AlInGa8Sb10 (Pm)

This crystal was built from InGa4Sb5 (R3m) by replacing 50% of the In by Al in an ordered pattern.

Method
We optimised the atoms and lattice with plane-wave PBEsol in VASP, keeping the symmetry. We then ran r2SCAN (VASP) on the result. For comparison we relaxed it with the machine-learned potential PET-OMat-S.

Computing times, on virtual CPUs of a shared server
Method | k-points | One run
PBEsol (VASP) | 5×3×1 | 6.5 min on 2 CPUs
r2SCAN (VASP) | 5×3×1 | 9.2 min on 4 CPUs
PET-OMat-S | n/a | under 1 s on 1 CPU
One run is the wall time to compute the 20-atom cell from scratch, at fixed geometry with those k-points, plus any analysis of its bands, orbitals and charges, which differs between methods.

Structure
The crystal is monoclinic (Pm). Its primitive cell in fractional coordinates:
a, b, c = 4.379, 7.535, 17.93 Å; α, β, γ = 97.84°, 90°, 90°
Ga 0 0.9961 0.9975
Ga 0.5 0.5013 0.9956
Ga 0.5 0.0992 0.8004
Ga 0 0.5996 0.7975
Ga 0 0.1999 0.6027
Ga 0.5 0.7008 0.5999
Ga 0 0.803 0.4025
Ga 0.5 0.2999 0.4052
Al 0.5 0.8994 0.1997
In 0 0.4003 0.1989
Sb 0 0.9476 0.8486
Sb 0.5 0.4505 0.8467
Sb 0.5 0.0494 0.6513
Sb 0 0.5506 0.6488
Sb 0 0.1508 0.4541
Sb 0.5 0.6512 0.4506
Sb 0 0.7629 0.2534
Sb 0.5 0.2407 0.2566
Sb 0.5 0.8495 0.0486
Sb 0 0.3471 0.0415

Al has 4 Sb at 2.63 to 2.68 Å; In has 4 Sb at 2.77 to 2.79 Å; Ga has 4 Sb at 2.64 to 2.67 Å.

Properties
Band gap (eV): PBEsol gives 0.00, r2SCAN gives 0.37
Formation energy (eV/atom): PBEsol gives −0.101, PET-OMat-S gives −0.132
Volume per atom (Å³): PBEsol gives 29.30, PET-OMat-S gives 30.67
Bulk modulus (GPa): PET-OMat-S gives 43

It has no band gap in PBEsol.

Stability
At 0 K, PET-OMat-S finds no imaginary vibration in a supercell of 40 atoms.